Relaxed structures: ZrTi3Si3Ge

Shear strain was applied to ZrTi3Si3Ge between [100] and [010]. The strain is the decrease of the right angle between them, in hundredths of a radian. Indices refer to the conventional cell of the ordered crystal (Pm). Only the atoms relaxed in the strained cells.

ZrTi3Si3Ge (Pm), relaxed in r2SCAN (VASP):
{"group": "Pm", "cell": {"a": 5.12, "b": 3.654, "c": 7.232, "beta": 110.66}, "sites": [["Ge", "1a", 0.3805, 0, 0.297], ["Si", "1a", 0.3545, 0, 0.7852], ["Si", "1b", 0.0289, 0.5, 0.2193], ["Si", "1b", 0.0325, 0.5, 0.6982], ["Ti", "1a", 0.9191, 0, 0.4311], ["Ti", "1b", 0.4846, 0.5, 0.0654], ["Ti", "1b", 0.4878, 0.5, 0.5767], ["Zr", "1a", 0.9062, 0, 0.9271]]}

ZrTi3Si3Ge (Pm), relaxed in PBEsol (GPAW):
{"group": "Pm", "cell": {"a": 5.092, "b": 3.643, "c": 7.155, "beta": 110.56}, "sites": [["Ge", "1a", 0.3816, 0, 0.297], ["Si", "1a", 0.3559, 0, 0.7857], ["Si", "1b", 0.0274, 0.5, 0.2188], ["Si", "1b", 0.031, 0.5, 0.6979], ["Ti", "1a", 0.9184, 0, 0.4308], ["Ti", "1b", 0.485, 0.5, 0.0659], ["Ti", "1b", 0.4885, 0.5, 0.5765], ["Zr", "1a", 0.9063, 0, 0.9273]]}

ZrTi3Si3Ge (Pm), +1.8% shear strain between [100] and [010], relaxed in r2SCAN (VASP):
8
Lattice="5.1209 0.046 -0.0081 -0.033 -3.6531 0.0001 2.5426 0.0227 -6.7692" pbc="T T T"
Ti 4.841 -1.791 -6.33
Si 2.116 -1.801 -5.285
Ge 3.736 0.027 -4.762
Ti 6.12 -3.587 -3.859
Ti 3.558 -1.804 -2.869
Si 0.917 -1.813 -2.044
Si 2.362 0.014 -1.457
Zr 4.793 -3.6 -0.501

ZrTi3Si3Ge (Pm), +1.8% shear strain between [100] and [010], relaxed in PBEsol (GPAW):
8
Lattice="5.0916 0.0459 0.0021 -0.0328 -3.6433 0 2.5147 0.0227 -6.6982" pbc="T T T"
Ti 4.802 -1.787 -6.256
Si 2.087 -1.796 -5.232
Ge 3.711 0.026 -4.708
Ti 6.075 -3.577 -3.81
Ti 3.536 -1.8 -2.836
Si 0.901 -1.808 -2.024
Si 2.351 0.013 -1.434
Zr 4.765 -3.59 -0.485

ZrTi3Si3Ge (Pm), +3.6% shear strain between [100] and [010], relaxed in r2SCAN (VASP):
8
Lattice="5.1209 0.092 -0.0081 -0.0659 -3.6531 0.0001 2.5426 0.0455 -6.7692" pbc="T T T"
Ti 4.824 -1.756 -6.33
Si 2.099 -1.776 -5.285
Ge 3.736 0.054 -4.762
Ti 6.087 -3.522 -3.859
Ti 3.541 -1.782 -2.87
Si 0.901 -1.799 -2.044
Si 2.362 0.027 -1.456
Zr 4.76 -3.547 -0.5

ZrTi3Si3Ge (Pm), +3.6% shear strain between [100] and [010], relaxed in PBEsol (GPAW):
8
Lattice="5.0916 0.0917 0.0021 -0.0655 -3.6433 0 2.5147 0.0454 -6.6982" pbc="T T T"
Ti 4.784 -1.753 -6.256
Si 2.071 -1.77 -5.233
Ge 3.711 0.053 -4.707
Ti 6.042 -3.511 -3.81
Ti 3.519 -1.778 -2.836
Si 0.885 -1.794 -2.024
Si 2.352 0.027 -1.434
Zr 4.732 -3.536 -0.485

ZrTi3Si3Ge (Pm), +5.4% shear strain between [100] and [010], relaxed in r2SCAN (VASP):
8
Lattice="5.1209 0.138 -0.0081 -0.0989 -3.6531 0.0002 2.5426 0.0682 -6.7692" pbc="T T T"
Ti 4.807 -1.721 -6.329
Si 2.082 -1.751 -5.286
Ge 3.736 0.081 -4.761
Ti 6.055 -3.456 -3.859
Ti 3.524 -1.759 -2.871
Si 0.884 -1.785 -2.045
Si 2.363 0.041 -1.455
Zr 4.728 -3.493 -0.5

ZrTi3Si3Ge (Pm), +5.4% shear strain between [100] and [010], relaxed in PBEsol (GPAW):
8
Lattice="5.0916 0.1376 0.0021 -0.0983 -3.6433 0 2.5147 0.068 -6.6982" pbc="T T T"
Ti 4.767 -1.719 -6.255
Si 2.054 -1.745 -5.234
Ge 3.711 0.079 -4.707
Ti 6.01 -3.444 -3.81
Ti 3.502 -1.756 -2.837
Si 0.868 -1.78 -2.025
Si 2.352 0.04 -1.433
Zr 4.701 -3.483 -0.485
